Relaxed structures: CoPtNi2Si4

In CoPtNi2Si4, every Pt atom was replaced by Ru or Ir. Each began in the structure of CoPtNi2Si4, and the atoms and the lattice relaxed within its symmetry.

CoIrNi2Si4 (Pm), relaxed in PBE (VASP):
{"group": "Pm", "cell": {"a": 5.294, "b": 3.238, "c": 5.954, "beta": 90.08}, "sites": [["Co", "1b", 0.497, 0.5, 0.7001], ["Ir", "1a", 0.5036, 0, 0.3071], ["Ni", "1a", 0.0038, 0, 0.1914], ["Ni", "1b", 0.9911, 0.5, 0.8041], ["Si", "1a", 0.1892, 0, 0.5873], ["Si", "1a", 0.6773, 0, 0.9195], ["Si", "1b", 0.3169, 0.5, 0.0554], ["Si", "1b", 0.8211, 0.5, 0.435]]}
